Orthorhombic MnIrRhSn from first principles

This crystal was derived from MnCo2Sn (P4/mmm) by replacing 50% of the Co by Ru in an ordered pattern, then replacing Ru by Ir, then replacing Co by Rh.

How was it computed?
Our DFT code relaxed the cell in PBEsol, with our DFT code's soft PAW datasets, plane waves to 420 eV, Gaussian smearing of 0.1 eV. A copy was also relaxed with the machine-learned potential MACE-MPA-0 and r2SCAN (our DFT code).

Computing times, on virtual CPUs of a shared AMD EPYC server
Method | k-points | One run
PBEsol (our DFT code) | 11×10×9 | 64 s on 1 CPU
r2SCAN (our DFT code) | 11×10×9 | 56 s on 1 CPU
MS-B86bl (VASP) | 11×10×9 | not given
MACE-MPA-0 | n/a | under 1 s on 1 CPU
PBEsol+DMFT (w2dynamics) | 14×12×12 | not given
One run is the wall time to compute the 4-atom cell from scratch, at fixed geometry with those k-points, plus any analysis of its bands, orbitals and charges, which differs between methods. DMFT's k-points and times are for primitive cells, which can have fewer atoms, and one run covers its bands and all the iterations of its loop.

The formation energy's elemental references include antiferromagnetic fcc Mn. Bulk MnIrRhSn was computed with parallel spins. At its relaxed geometry under PBEsol, the lower of two antiparallel starts ends about 55 meV per magnetic atom lower, so the moment, gap and stability given are not the ground state's.

Where are the atoms?
The crystal is orthorhombic (Pmmm). Its primitive cell in extended XYZ format, in Å:
4
Lattice="0 0 3.5301 4.0922 0 0 0 4.1714 0" pbc="T T T"
Mn 0 0 0
Rh 0 2.086 1.765
Ir 2.046 0 1.765
Sn 2.046 2.086 0

What is known of its stability?
At 0 K, PBEsol finds no imaginary vibration at the zone centre, though MACE-MPA-0 finds a vibration that is very soft or unstable.

What does the calculation predict?
Formation energy (eV/atom): PBEsol gives −0.214, MACE-MPA-0 gives −0.281, r2SCAN gives −0.409
Spin moment per atom (μB): PBEsol gives 1.07, r2SCAN gives 1.19
Volume per atom (Å³): PBEsol gives 15.06, MACE-MPA-0 gives 15.64, r2SCAN gives 15.48
Bulk modulus (GPa): PBEsol gives 207, MACE-MPA-0 gives 195

It has no band gap in PBEsol, and the states at the Fermi level are mainly Ir d, Rh d and Mn d. mBEEF in the program VASP has no result, as it relaxes the parent to another structure. The hybrid HSE06 in our DFT code has no result, as it relaxes the parent to another structure. Dynamical mean-field theory (PBEsol+DMFT in w2dynamics; U = 6 eV and J = 0.76 eV on Mn d; U = 4.5 eV and J = 0.67 eV on Rh d) describes the paramagnet at 600 K. Such results depend on U and J. The paramagnet is a bad metal, in which d electrons of Mn scatter too strongly to form quasiparticles, so it has no mass enhancement. It has unscreened d moments of up to 3.8 μB.